Relaxed structures: Ge

Films of Ge with (110) faces were cut to different thicknesses. Hydrogen caps every broken bond. The in-plane lattice was held at the bulk's, and all atoms relaxed.

The (110) surface of Ge (Fd-3m), 6.1 Å film, hydrogen-capped, relaxed in r2SCAN:
10
Lattice="4.0127 0 0 0 5.6748 0 0 0 19.6207" pbc="T T F"
H 0 2.283 6.588
H 2.006 4.811 6.588
Ge 2.006 0.019 7.847
Ge 0 1.4 7.847
Ge 0 2.842 9.81
Ge 2.006 4.251 9.81
Ge 2.006 0.019 11.773
Ge 0 1.4 11.773
H 0 2.283 13.033
H 2.006 4.811 13.033

The (110) surface of Ge (Fd-3m), 10.2 Å film, hydrogen-capped, relaxed in r2SCAN:
14
Lattice="4.0127 0 0 0 5.6748 0 0 0 23.694" pbc="T T F"
H 0 2.283 6.62
H 2.006 4.81 6.62
Ge 2.006 0.019 7.88
Ge 0 1.399 7.88
Ge 0 2.84 9.85
Ge 2.006 4.254 9.85
Ge 2.006 -0.001 11.847
Ge 0 1.419 11.847
Ge 0 2.84 13.844
Ge 2.006 4.254 13.844
Ge 2.006 0.019 15.814
Ge 0 1.399 15.814
H 0 2.283 17.074
H 2.006 4.81 17.074

The (110) surface of Ge (Fd-3m), 14.3 Å film, hydrogen-capped, relaxed in r2SCAN:
18
Lattice="4.0127 0 0 0 5.6748 0 0 0 27.7673" pbc="T T F"
H 0 2.284 6.651
H 2.006 4.81 6.651
Ge 2.006 0.019 7.911
Ge 0 1.399 7.911
Ge 0 2.84 9.881
Ge 2.006 4.254 9.881
Ge 2.006 0 11.88
Ge 0 1.419 11.88
Ge 0 2.837 13.884
Ge 2.006 4.256 13.884
Ge 2.006 0 15.887
Ge 0 1.419 15.887
Ge 0 2.84 17.886
Ge 2.006 4.254 17.886
Ge 2.006 0.019 19.856
Ge 0 1.399 19.856
H 0 2.284 21.116
H 2.006 4.81 21.116

The (110) surface of Ge (Fd-3m), 18.3 Å film, hydrogen-capped, relaxed in r2SCAN:
22
Lattice="4.0127 0 0 0 5.6748 0 0 0 31.8405" pbc="T T F"
H 0 2.284 6.681
H 2.006 4.81 6.681
Ge 2.006 0.019 7.941
Ge 0 1.399 7.941
Ge 0 2.84 9.912
Ge 2.006 4.254 9.912
Ge 2.006 0 11.911
Ge 0 1.419 11.911
Ge 0 2.838 13.915
Ge 2.006 4.256 13.915
Ge 2.006 0 15.92
Ge 0 1.419 15.92
Ge 0 2.838 17.925
Ge 2.006 4.256 17.925
Ge 2.006 0 19.929
Ge 0 1.419 19.929
Ge 0 2.84 21.929
Ge 2.006 4.254 21.929
Ge 2.006 0.019 23.899
Ge 0 1.399 23.899
H 0 2.284 25.159
H 2.006 4.81 25.159
